Hf3ZrMo2Si4 (Amm2)

Hf3ZrMo2Si4 was built from Hf2MoSi2 (P4/mbm) by replacing 25% of the Hf by Zr in an ordered pattern.

Method
The DFT code relaxed the cell in r2SCAN, with the DFT code's soft PAW datasets, plane waves to 500 eV, Gaussian smearing of 0.1 eV. A copy was also relaxed with the hybrid HISS and the machine-learned potential PET-MAD-S 1.6.

Computing times, on virtual CPUs of a shared AMD EPYC server
Method | k-points | One run
r2SCAN | 5×5×9 | 1.9 min on 1 CPU
r2SCAN+SOC | 5×5×9 | 2.3 min on 2 CPUs
HISS | 5×5×9 | 66 s on 8 CPUs
PET-MAD-S 1.6 | n/a | under 1 s on 1 CPU
One run is the wall time to compute the 10-atom cell from scratch, at fixed geometry with those k-points, plus any analysis of its bands, orbitals and charges, which differs between methods.

HISS tends to make a metal's bands too wide and its moments too large, so a GGA is often nearer to measurement. HISS is a doubly range-separated hybrid on PBE, with exact exchange only at middle range. The density of states is a broadened average over interpolated bands, and can be 20% or more from the value at the Fermi level itself.

Structure
The crystal is orthorhombic (Amm2). Its primitive cell in JSON:
{"lattice_angstrom": [[6.6697, 0.0045, 0.0], [0.0045, 6.6697, 0.0], [0.0, 0.0, 3.76]], "species": ["Si", "Si", "Si", "Si", "Mo", "Mo", "Zr", "Hf", "Hf", "Hf"], "fractional": [[0.3737, 0.8737, 0.5], [0.6276, 0.1276, 0.5], [0.1271, 0.3713, 0.5], [0.8713, 0.6271, 0.5], [0.9992, 0.001, 0.5], [0.501, 0.4992, 0.5], [0.1746, 0.6746, 0.0], [0.8248, 0.3248, 0.0], [0.326, 0.1749, 0.0], [0.6749, 0.826, 0.0]]}

Properties
Property | r2SCAN | HISS | PET-MAD-S 1.6
Formation energy (eV/atom) | −0.821 | n/a | −0.855
Volume per atom (Å³) | 16.73 | 16.53 | 16.65
Bulk modulus (GPa) | 180 | n/a | 159
Density of states within 0.4 eV of E_F (states/eV per atom) | 0.34 | 0.24 | n/a

It has no band gap in r2SCAN, and the states at the Fermi level are mainly Mo d and Hf d. It has none in HISS either.

Stability
At 0 K, PBEsol in a DFT program finds no imaginary vibration at the zone centre.